Relaxed structures: PbS

In PbS, one Pb atom in 16 was replaced by Y, Rh or Er. All runs used one cell of 32 atoms, in which the atoms and the lattice relaxed.

Y substituting for Pb in PbS (Fm-3m), 1 in 16, relaxed in PBEsol:
{"group": "Im-3m", "cell": {"a": 11.779}, "sites": [["Pb", "6b", 0, 0, 0.5], ["Pb", "24h", 0, 0.2502, 0.2502], ["S", "8c", 0.25, 0.25, 0.25], ["S", "12d", 0, 0.25, 0.5], ["S", "12e", 0, 0, 0.2359], ["Y", "2a", 0, 0, 0]]}

Y substituting for Pb in PbS (Fm-3m), 1 in 16, relaxed in r2SCAN:
{"group": "Im-3m", "cell": {"a": 11.923}, "sites": [["Pb", "6b", 0, 0, 0.5], ["Pb", "24h", 0, 0.2502, 0.2502], ["S", "8c", 0.25, 0.25, 0.25], ["S", "12d", 0, 0.25, 0.5], ["S", "12e", 0, 0, 0.2353], ["Y", "2a", 0, 0, 0]]}

Rh substituting for Pb in PbS (Fm-3m), 1 in 16, spin-polarized, relaxed in PBEsol:
{"group": "R3m", "cell": {"a": 16.562, "c": 10.127}, "sites": [["Pb", "9b", 0.0126, 0.5063, 0.9829], ["Pb", "9b", 0.0818, 0.1636, 0.6704], ["Pb", "9b", 0.1661, 0.0831, 0.3298], ["Pb", "18c", 0.0866, 0.4183, 0.661], ["Rh", "3a", 0, 0, 0.0038], ["S", "3a", 0, 0, 0.4993], ["S", "9b", 0.0001, 0.5, 0.4988], ["S", "9b", 0.0745, 0.1489, 0.1482], ["S", "9b", 0.1352, 0.0676, 0.8651], ["S", "18c", 0.0847, 0.4151, 0.166]]}

Rh substituting for Pb in PbS (Fm-3m), 1 in 16, spin-polarized, relaxed in r2SCAN:
{"group": "R3m", "cell": {"a": 16.777, "c": 10.257}, "sites": [["Pb", "9b", 0.0099, 0.505, 0.9821], ["Pb", "9b", 0.0817, 0.1634, 0.67], ["Pb", "9b", 0.1664, 0.0832, 0.3292], ["Pb", "18c", 0.0865, 0.4185, 0.6607], ["Rh", "3a", 0, 0, 0.9962], ["S", "3a", 0, 0, 0.4998], ["S", "9b", 0.0002, 0.5001, 0.4989], ["S", "9b", 0.0786, 0.1571, 0.1548], ["S", "9b", 0.1377, 0.0688, 0.8609], ["S", "18c", 0.0856, 0.4136, 0.167]]}

Er substituting for Pb in PbS (Fm-3m), 1 in 16, spin-polarized, relaxed in PBEsol:
{"group": "Im-3m", "cell": {"a": 11.776}, "sites": [["Er", "2a", 0, 0, 0], ["Pb", "6b", 0, 0, 0.5], ["Pb", "24h", 0, 0.2496, 0.2496], ["S", "8c", 0.25, 0.25, 0.25], ["S", "12d", 0, 0.25, 0.5], ["S", "12e", 0, 0, 0.2397]]}

Er substituting for Pb in PbS (Fm-3m), 1 in 16, spin-polarized, relaxed in r2SCAN:
{"group": "Im-3m", "cell": {"a": 11.917}, "sites": [["Er", "2a", 0, 0, 0], ["Pb", "6b", 0, 0, 0.5], ["Pb", "24h", 0, 0.2497, 0.2497], ["S", "8c", 0.25, 0.25, 0.25], ["S", "12d", 0, 0.25, 0.5], ["S", "12e", 0, 0, 0.2384]]}
